Crystal record: TaNb5P6 (Cm)

The starting structure is that of NbP (I4_1md), with 1/6 of the Nb replaced by Ta in one ordered arrangement.

Method
Structure relaxed by r2SCAN in the program VASP. Relaxed separately: LDA (VASP) and the machine-learned potential PET-MAD-S 1.6.

Computing times, on virtual CPUs of a shared server
Method | k-points | One run
r2SCAN (VASP) | 7×7×3 | not given
r2SCAN (GPAW) | 7×7×3 | 17 min on 8 CPUs
LDA (VASP) | 7×7×3 | not given
PET-MAD-S 1.6 | n/a | under 1 s on 1 CPU
One run is the wall time to compute the 12-atom cell from scratch, at fixed geometry with those k-points, plus any analysis of its bands, orbitals and charges, which differs between methods.

The formation energy's elemental references include orthorhombic P.

Structure
data_TaNb5P6
_symmetry_space_group_name_H-M 'Cm'
_symmetry_Int_Tables_number 8
_cell_length_a 11.909
_cell_length_b 3.334
_cell_length_c 10.01
_cell_angle_alpha 90
_cell_angle_beta 106.21
_cell_angle_gamma 90
loop_
_atom_site_label
_atom_site_fract_x
_atom_site_fract_y
_atom_site_fract_z
P1 0.0829 0 0.0279
P2 0.8335 0 0.111
P3 0.0828 0 0.3605
P4 0.8326 0 0.4442
P5 0.0825 0 0.6943
P6 0.8324 0 0.7772
Nb1 0.25 0 0.2501
Nb2 0.4998 0 0.4998
Nb3 0.2495 0 0.583
Nb4 0.4998 0 0.8339
Nb5 0.2498 0 0.9164
Ta1 0.5002 0 0.1669

Ta has 6 P at 2.53 to 2.54 Å; Nb has 6 P at 2.53 to 2.55 Å.

Properties
Formation energy (eV/atom): r2SCAN gives −1.087, LDA gives −1.100, PET-MAD-S 1.6 gives −1.095
Volume per atom (Å³): r2SCAN gives 15.90, LDA gives 15.35, PET-MAD-S 1.6 gives 15.94
Bulk modulus (GPa): PET-MAD-S 1.6 gives 169

It has no band gap in r2SCAN. mBJ in the program VASP has no result, as it failed a test of convergence.

Stability
At 0 K, PET-MAD-S 1.6 finds no imaginary vibration in a supercell of 24 atoms.